Relaxed structures: Pd3In

In Pd3In, one Pd atom in 24 (site 2 of 2) was replaced by Be or Ca. All runs used one cell of 32 atoms, in which the atoms and the lattice relaxed.

Be substituting for Pd (site 2 of 2) in Pd3In (I4/mmm), 1 in 24, relaxed in r2SCAN:
{"group": "I-4m2", "cell": {"a": 8.186, "c": 15.154}, "sites": [["Be", "2d", 0, 0.5, 0.75], ["In", "8i", 0, 0.2436, 0.6235], ["In", "8i", 0, 0.2471, 0.1253], ["Pd", "2a", 0, 0, 0], ["Pd", "2b", 0, 0, 0.5], ["Pd", "2c", 0, 0.5, 0.25], ["Pd", "4e", 0, 0, 0.2459], ["Pd", "4f", 0, 0.5, 0.0039], ["Pd", "8g", 0.2474, 0.2474, 0], ["Pd", "8h", 0.2465, 0.2535, 0.75], ["Pd", "8i", 0, 0.2495, 0.3736], ["Pd", "8i", 0, 0.2755, 0.8694]]}

Be substituting for Pd (site 2 of 2) in Pd3In (I4/mmm), 1 in 24, relaxed in PBEsol:
{"group": "I-4m2", "cell": {"a": 8.115, "c": 15.097}, "sites": [["Be", "2d", 0, 0.5, 0.75], ["In", "8i", 0, 0.2442, 0.6235], ["In", "8i", 0, 0.247, 0.1253], ["Pd", "2a", 0, 0, 0], ["Pd", "2b", 0, 0, 0.5], ["Pd", "2c", 0, 0.5, 0.25], ["Pd", "4e", 0, 0, 0.2467], ["Pd", "4f", 0, 0.5, 0.0033], ["Pd", "8g", 0.2477, 0.2477, 0], ["Pd", "8h", 0.2461, 0.2539, 0.75], ["Pd", "8i", 0, 0.25, 0.3737], ["Pd", "8i", 0, 0.2722, 0.8704]]}

Be substituting for Pd (site 2 of 2) in Pd3In (I4/mmm), 1 in 24, relaxed in r2SCAN+SOC:
{"group": "I-4m2", "cell": {"a": 8.183, "c": 15.162}, "sites": [["Be", "2d", 0, 0.5, 0.75], ["In", "8i", 0, 0.2436, 0.6235], ["In", "8i", 0, 0.247, 0.1253], ["Pd", "2a", 0, 0, 0], ["Pd", "2b", 0, 0, 0.5], ["Pd", "2c", 0, 0.5, 0.25], ["Pd", "4e", 0, 0, 0.246], ["Pd", "4f", 0, 0.5, 0.0039], ["Pd", "8g", 0.2475, 0.2475, 0], ["Pd", "8h", 0.2464, 0.2536, 0.75], ["Pd", "8i", 0, 0.2496, 0.3736], ["Pd", "8i", 0, 0.2753, 0.8695]]}

Be substituting for Pd (site 2 of 2) in Pd3In (I4/mmm), 1 in 24, relaxed in HSE06:
{"group": "I-4m2", "cell": {"a": 8.225, "c": 15.055}, "sites": [["Be", "2d", 0, 0.5, 0.75], ["In", "8i", 0, 0.2422, 0.6233], ["In", "8i", 0, 0.2475, 0.1252], ["Pd", "2a", 0, 0, 0], ["Pd", "2b", 0, 0, 0.5], ["Pd", "2c", 0, 0.5, 0.25], ["Pd", "4e", 0, 0, 0.2451], ["Pd", "4f", 0, 0.5, 0.0045], ["Pd", "8g", 0.247, 0.247, 0], ["Pd", "8h", 0.2475, 0.2525, 0.75], ["Pd", "8i", 0, 0.2488, 0.3736], ["Pd", "8i", 0, 0.2801, 0.8678]]}

Ca substituting for Pd (site 2 of 2) in Pd3In (I4/mmm), 1 in 24, relaxed in r2SCAN:
{"group": "I-4m2", "cell": {"a": 8.218, "c": 15.458}, "sites": [["Ca", "2d", 0, 0.5, 0.75], ["In", "8i", 0, 0.234, 0.6183], ["In", "8i", 0, 0.2485, 0.1248], ["Pd", "2a", 0, 0, 0], ["Pd", "2b", 0, 0, 0.5], ["Pd", "2c", 0, 0.5, 0.25], ["Pd", "4e", 0, 0, 0.249], ["Pd", "4f", 0, 0.5, 0.5017], ["Pd", "8g", 0.2474, 0.2474, 0], ["Pd", "8h", 0.2496, 0.2504, 0.75], ["Pd", "8i", 0, 0.2524, 0.8767], ["Pd", "8i", 0, 0.2552, 0.3746]]}

Ca substituting for Pd (site 2 of 2) in Pd3In (I4/mmm), 1 in 24, relaxed in PBEsol:
{"group": "I-4m2", "cell": {"a": 8.152, "c": 15.356}, "sites": [["Ca", "2d", 0, 0.5, 0.75], ["In", "8i", 0, 0.2351, 0.6188], ["In", "8i", 0, 0.2486, 0.1248], ["Pd", "2a", 0, 0, 0], ["Pd", "2b", 0, 0, 0.5], ["Pd", "2c", 0, 0.5, 0.25], ["Pd", "4e", 0, 0, 0.2491], ["Pd", "4f", 0, 0.5, 0.5016], ["Pd", "8g", 0.2476, 0.2476, 0], ["Pd", "8h", 0.2499, 0.2501, 0.75], ["Pd", "8i", 0, 0.2522, 0.8768], ["Pd", "8i", 0, 0.2548, 0.3747]]}

Ca substituting for Pd (site 2 of 2) in Pd3In (I4/mmm), 1 in 24, relaxed in r2SCAN+SOC:
{"group": "I-4m2", "cell": {"a": 8.216, "c": 15.461}, "sites": [["Ca", "2d", 0, 0.5, 0.75], ["In", "8i", 0, 0.234, 0.6183], ["In", "8i", 0, 0.2485, 0.1248], ["Pd", "2a", 0, 0, 0], ["Pd", "2b", 0, 0, 0.5], ["Pd", "2c", 0, 0.5, 0.25], ["Pd", "4e", 0, 0, 0.249], ["Pd", "4f", 0, 0.5, 0.5018], ["Pd", "8g", 0.2474, 0.2474, 0], ["Pd", "8h", 0.2497, 0.2503, 0.75], ["Pd", "8i", 0, 0.2523, 0.8767], ["Pd", "8i", 0, 0.2553, 0.3747]]}

Ca substituting for Pd (site 2 of 2) in Pd3In (I4/mmm), 1 in 24, relaxed in HSE06:
{"group": "I-4m2", "cell": {"a": 8.24, "c": 15.432}, "sites": [["Ca", "2d", 0, 0.5, 0.75], ["In", "8i", 0, 0.2333, 0.6176], ["In", "8i", 0, 0.2484, 0.1248], ["Pd", "2a", 0, 0, 0], ["Pd", "2b", 0, 0, 0.5], ["Pd", "2c", 0, 0.5, 0.25], ["Pd", "4e", 0, 0, 0.2489], ["Pd", "4f", 0, 0.5, 0.5011], ["Pd", "8g", 0.2473, 0.2473, 0], ["Pd", "8h", 0.2491, 0.2509, 0.75], ["Pd", "8i", 0, 0.2534, 0.8767], ["Pd", "8i", 0, 0.2547, 0.3745]]}
